Relaxed structures: Cd2Hg3Se2Te3

One point defect at a time was put into Cd2Hg3Se2Te3: Te vacancy (next to 4 Cd); Se-on-Te antisite (next to 1 Cd and 3 Hg). The perfect cell has 30 atoms. Its lattice was held, and the atoms relaxed.

Cd2Hg3Se2Te3 (Cm), relaxed in r2SCAN (VASP):
{"group": "Cm", "cell": {"a": 7.859, "b": 4.538, "c": 18.68, "beta": 98.06}, "sites": [["Cd", "2a", 0.1032, 0.5, 0.8095], ["Cd", "2a", 0.2002, 0, 0.6002], ["Hg", "2a", 0.2968, 0.5, 0.3912], ["Hg", "2a", 0.4017, 0, 0.2049], ["Hg", "2a", 0.4982, 0.5, 0.9949], ["Se", "2a", 0.249, 0.5, 0.2468], ["Se", "2a", 0.4499, 0.5, 0.8495], ["Te", "2a", 0.0519, 0.5, 0.6554], ["Te", "2a", 0.1488, 0, 0.4471], ["Te", "2a", 0.3501, 0, 0.0505]]}

Cd2Hg3Se2Te3 (Cm), relaxed in LDA (SIESTA):
{"group": "Cm", "cell": {"a": 7.764, "b": 4.483, "c": 18.415, "beta": 98.08}, "sites": [["Cd", "2a", 0.2994, 0.5, 0.3988], ["Cd", "2a", 0.397, 0, 0.1911], ["Hg", "2a", 0.002, 0, 0.0065], ["Hg", "2a", 0.0981, 0.5, 0.7945], ["Hg", "2a", 0.2031, 0, 0.608], ["Se", "2a", 0.0507, 0, 0.152], ["Se", "2a", 0.251, 0, 0.7532], ["Te", "2a", 0.1496, 0.5, 0.9495], ["Te", "2a", 0.351, 0.5, 0.5518], ["Te", "2a", 0.448, 0, 0.3447]]}

A neutral Te vacancy (next to 4 Cd) in Cd2Hg3Se2Te3 (Cm), 30-atom cell, relaxed in r2SCAN (VASP):
29
Lattice="0 -7.8594 0 -6.8064 3.9297 0 2.2688 -1.3099 -18.4951" pbc="T T T"
Te -4.508 -2.644 -17.599
Te 0.035 -2.633 -17.599
Te -2.216 1.279 -17.573
Hg 0.002 -2.653 -14.706
Hg -4.508 -2.605 -14.706
Hg -2.312 1.335 -14.673
Se 0.002 -0.001 -13.989
Se -2.259 -3.92 -13.861
Se -4.541 -0.014 -13.861
Hg -0.123 0.071 -11.329
Hg -2.209 -3.891 -11.119
Hg -4.541 -0.071 -11.119
Te -4.581 2.645 -10.316
Te -0.02 -5.278 -10.083
Te -2.245 -1.273 -10.083
Cd -4.951 2.859 -7.547
Cd -0.494 -5.921 -7.185
Cd -1.925 -0.541 -7.185
Te -0.11 -2.81 -6.525
Te -4.428 -2.43 -6.525
Cd -4.475 -2.675 -3.731
Cd 0.079 -2.647 -3.731
Cd -2.188 1.263 -3.195
Se -2.202 -3.967 -2.863
Se -4.471 -0.039 -2.863
Se 0.085 -0.049 -2.849
Hg -2.238 -3.93 -0.13
Hg -4.522 -0.026 -0.13
Hg -6.737 3.89 -0.1

A neutral Te vacancy (next to 4 Cd) in Cd2Hg3Se2Te3 (Cm), 30-atom cell, relaxed in PBEsol (Quantum ESPRESSO):
29
Lattice="0 -7.7932 0 -6.7491 3.8966 0 2.2497 -1.2989 -18.3593" pbc="T T T"
Te -4.467 -2.621 -17.455
Te 0.037 -2.614 -17.455
Te -2.199 1.27 -17.428
Hg -4.475 -2.594 -14.581
Hg 0.009 -2.621 -14.581
Hg -2.278 1.315 -14.548
Se 0.002 -0.001 -13.871
Se -2.237 -3.888 -13.771
Se -4.501 -0.015 -13.771
Hg -0.108 0.062 -11.233
Hg -2.187 -3.857 -11.08
Hg -4.503 -0.074 -11.08
Te -4.535 2.618 -10.228
Te -0.017 -5.227 -9.988
Te -2.231 -1.268 -9.988
Cd -4.93 2.847 -7.476
Cd -0.485 -5.877 -7.12
Cd -1.903 -0.538 -7.12
Te -0.128 -2.808 -6.493
Te -4.382 -2.381 -6.493
Cd -4.442 -2.646 -3.712
Cd 0.07 -2.624 -3.712
Cd -2.172 1.254 -3.188
Se -2.19 -3.927 -2.839
Se -4.443 -0.037 -2.839
Se 0.085 -0.049 -2.829
Hg -2.218 -3.907 -0.143
Hg -4.475 -0.022 -0.143
Hg -6.686 3.86 -0.119

A neutral Te vacancy (next to 4 Cd) in Cd2Hg3Se2Te3 (Cm), 30-atom cell, relaxed in rMS-RPBEl (VASP):
29
Lattice="0 -7.8959 0 -6.8381 3.948 0 2.2794 -1.316 -18.5651" pbc="T T T"
Te -4.544 -2.652 -17.653
Te 0.024 -2.635 -17.653
Te -2.237 1.291 -17.638
Hg -0.005 -2.654 -14.769
Hg -4.542 -2.616 -14.769
Hg -2.321 1.34 -14.752
Se 0 0 -14.035
Se -2.274 -3.941 -13.937
Se -4.562 -0.008 -13.937
Hg -0.098 0.056 -11.361
Hg -2.232 -3.918 -11.189
Hg -4.561 -0.056 -11.189
Te -4.595 2.653 -10.366
Te -0.012 -5.295 -10.192
Te -2.259 -1.29 -10.192
Cd -5.011 2.893 -7.587
Cd -0.418 -6.007 -7.301
Cd -1.845 -0.582 -7.301
Te -0.074 -2.849 -6.547
Te -4.408 -2.459 -6.547
Cd -4.516 -2.673 -3.74
Cd 0.056 -2.648 -3.74
Cd -2.224 1.284 -3.082
Se -2.232 -3.969 -2.824
Se -4.517 -0.031 -2.824
Se 0.064 -0.037 -2.821
Hg -2.258 -3.935 -0.078
Hg -4.559 -0.025 -0.078
Hg -6.781 3.915 -0.054

A neutral Se-on-Te antisite (next to 1 Cd and 3 Hg) in Cd2Hg3Se2Te3 (Cm), 30-atom cell, relaxed in r2SCAN (VASP):
30
Lattice="0 -7.8594 0 -6.8064 3.9297 0 2.2688 -1.3099 -18.4951" pbc="T T T"
Te -2.263 1.307 -17.55
Te -4.538 -2.613 -17.541
Te -0.006 -2.623 -17.541
Hg -4.537 -2.598 -14.668
Hg -0.019 -2.632 -14.668
Hg -2.249 1.298 -14.677
Se -2.288 -3.943 -13.881
Se -4.536 0.023 -13.881
Se 0.019 -0.011 -13.882
Hg -2.346 -3.973 -11.189
Hg 0.072 -0.042 -11.189
Hg -4.538 0.088 -11.189
Te -0.001 -5.238 -10.228
Te -2.27 -1.31 -10.228
Se -4.54 2.621 -10.248
Cd -4.537 2.619 -7.575
Cd 0 -5.239 -7.395
Cd -2.269 -1.31 -7.395
Te -4.538 -2.656 -6.418
Te 0.031 -2.602 -6.418
Te -2.299 1.327 -6.418
Cd -4.541 -2.637 -3.561
Cd 0.013 -2.608 -3.561
Cd -2.277 1.315 -3.561
Se -2.259 -3.925 -2.801
Se -4.537 -0.011 -2.801
Se -0.008 0.005 -2.784
Hg -2.266 -3.928 -0.111
Hg -4.538 -0.003 -0.111
Hg -0.003 0.002 -0.084

A neutral Se-on-Te antisite (next to 1 Cd and 3 Hg) in Cd2Hg3Se2Te3 (Cm), 30-atom cell, relaxed in PBEsol (Quantum ESPRESSO):
30
Lattice="0 -7.7932 0 -6.7491 3.8966 0 2.2497 -1.2989 -18.3593" pbc="T T T"
Te -4.499 -2.591 -17.406
Te -0.006 -2.601 -17.406
Te -2.244 1.296 -17.415
Hg -4.499 -2.58 -14.556
Hg -0.015 -2.607 -14.556
Hg -2.234 1.29 -14.565
Se -2.266 -3.908 -13.777
Se -4.498 0.02 -13.777
Se 0.017 -0.01 -13.778
Hg -2.333 -3.943 -11.11
Hg 0.078 -0.045 -11.111
Hg -4.501 0.096 -11.11
Se -4.502 2.599 -10.172
Te -0.001 -5.194 -10.148
Te -2.251 -1.298 -10.148
Cd -4.499 2.597 -7.521
Cd 0 -5.195 -7.341
Cd -2.25 -1.299 -7.341
Te -4.5 -2.635 -6.369
Te 0.032 -2.579 -6.369
Te -2.28 1.317 -6.369
Cd -4.502 -2.615 -3.536
Cd 0.014 -2.587 -3.536
Cd -2.257 1.303 -3.536
Se -2.239 -3.892 -2.782
Se -4.498 -0.011 -2.782
Se -0.007 0.004 -2.764
Hg -2.247 -3.895 -0.121
Hg -4.5 -0.003 -0.121
Hg -0.003 0.002 -0.095

A neutral Se-on-Te antisite (next to 1 Cd and 3 Hg) in Cd2Hg3Se2Te3 (Cm), 30-atom cell, relaxed in rMS-RPBEl (VASP):
30
Lattice="0 -7.8959 0 -6.8381 3.948 0 2.2794 -1.316 -18.5651" pbc="T T T"
Te -4.563 -2.624 -17.612
Te -0.009 -2.632 -17.612
Te -2.279 1.316 -17.618
Hg -2.271 1.311 -14.751
Hg -4.563 -2.615 -14.746
Hg -0.017 -2.637 -14.746
Se -2.298 -3.955 -13.929
Se -4.562 0.02 -13.929
Se 0.011 -0.006 -13.93
Hg -2.342 -3.981 -11.219
Hg 0.054 -0.031 -11.219
Hg -4.561 0.071 -11.219
Te -0.002 -5.262 -10.271
Te -2.282 -1.315 -10.271
Se -4.562 2.634 -10.303
Cd -4.547 2.625 -7.606
Cd 0.012 -5.27 -7.423
Cd -2.268 -1.323 -7.423
Te -4.549 -2.672 -6.454
Te 0.04 -2.62 -6.454
Te -2.298 1.327 -6.456
Cd -4.561 -2.653 -3.59
Cd 0.017 -2.619 -3.59
Cd -2.292 1.323 -3.593
Se -2.269 -3.943 -2.79
Se -4.558 -0.012 -2.79
Se -0.009 0.005 -2.777
Hg -2.282 -3.944 -0.084
Hg -4.563 0.001 -0.084
Hg -0.007 0.004 -0.061

A neutral Se-on-Te antisite (next to 1 Cd and 3 Hg) in Cd2Hg3Se2Te3 (Cm), 30-atom cell, relaxed in LDA (SIESTA):
30
Lattice="0 -7.7643 0 -6.7241 3.8822 0 2.2414 -1.2941 -18.2324" pbc="T T T"
Te -4.481 -2.582 -17.29
Te -0.005 -2.593 -17.29
Te -2.234 1.29 -17.299
Hg -2.224 1.284 -14.458
Hg -4.481 -2.57 -14.45
Hg -0.015 -2.598 -14.45
Se -2.257 -3.894 -13.68
Se -4.481 0.02 -13.68
Se 0.017 -0.01 -13.681
Hg -2.328 -3.929 -11.014
Hg 0.08 -0.046 -11.015
Hg -4.486 0.098 -11.014
Te -0.002 -5.175 -10.072
Te -2.244 -1.293 -10.072
Se -4.486 2.59 -10.08
Cd -4.483 2.588 -7.437
Cd 0 -5.176 -7.281
Cd -2.242 -1.294 -7.281
Te -4.483 -2.62 -6.329
Te 0.027 -2.572 -6.329
Te -2.268 1.31 -6.329
Cd -4.486 -2.604 -3.521
Cd 0.012 -2.577 -3.521
Cd -2.248 1.298 -3.522
Se -2.232 -3.877 -2.788
Se -4.482 -0.011 -2.788
Se -0.008 0.005 -2.768
Hg -2.237 -3.882 -0.133
Hg -4.481 -0.004 -0.133
Hg -0.002 0.001 -0.106
